Relaxed structures: CrCo3

Films of CrCo3 with (100) faces were cut to different thicknesses. Each has the bulk's composition, and bare surfaces. The in-plane lattice was held at the bulk's, and all atoms relaxed.

CrCo3 (I4/mmm), spin-polarized, relaxed in r2SCAN (doubtful):
{"group": "I4/mmm", "cell": {"a": 3.514, "c": 7.032}, "sites": [["Co", "2b", 0, 0, 0.5], ["Co", "4d", 0, 0.5, 0.25], ["Cr", "2a", 0, 0, 0]]}

The (100) surface of CrCo3 (I4/mmm), 3.5 Å film, spin-polarized, relaxed in PBEsol:
8
Lattice="6.8954 0 0 0 3.4504 0 0 0 14.7252" pbc="T T F"
Cr 3.448 1.725 6.079
Co 1.525 0 6.615
Co 5.37 0 6.615
Co 0 1.725 6.746
Co 3.448 0 7.979
Co 1.923 1.725 8.11
Co 4.973 1.725 8.11
Cr 0 0 8.646

The (100) surface of CrCo3 (I4/mmm), 3.5 Å film, spin-polarized, relaxed in r2SCAN:
8
Lattice="7.1731 0 0 0 3.5246 0 0 0 14.7252" pbc="T T F"
Cr 3.587 1.762 5.914
Co 1.497 0 6.6
Co 5.677 0 6.6
Co 0 1.762 6.84
Co 3.587 0 7.885
Co 2.09 1.762 8.125
Co 5.083 1.762 8.125
Cr 0 0 8.811

The (100) surface of CrCo3 (I4/mmm), 5.2 Å film, spin-polarized, relaxed in PBEsol (doubtful):
12
Lattice="6.8954 0 0 0 3.4504 0 0 0 16.4504" pbc="T T F"
Co 0 1.725 6.499
Co 1.715 0 6.553
Co 5.18 0 6.553
Cr 3.448 1.725 6.557
Cr 0 0 8.225
Co 3.448 0 8.225
Co 1.738 1.725 8.225
Co 5.157 1.725 8.225
Co 1.715 0 9.897
Co 5.18 0 9.897
Cr 3.448 1.725 9.893
Co 0 1.725 9.952

The (100) surface of CrCo3 (I4/mmm), 5.2 Å film, spin-polarized, relaxed in r2SCAN (doubtful):
12
Lattice="7.1731 0 0 0 3.5246 0 0 0 16.4504" pbc="T T F"
Cr 3.587 1.762 6.088
Co 1.718 0 6.521
Co 5.455 0 6.521
Co 0 1.762 6.486
Cr 0 0 8.225
Co 3.587 0 8.225
Co 1.893 1.762 8.225
Co 5.28 1.762 8.225
Co 1.718 0 9.929
Co 5.455 0 9.929
Co 0 1.762 9.965
Cr 3.587 1.762 10.363
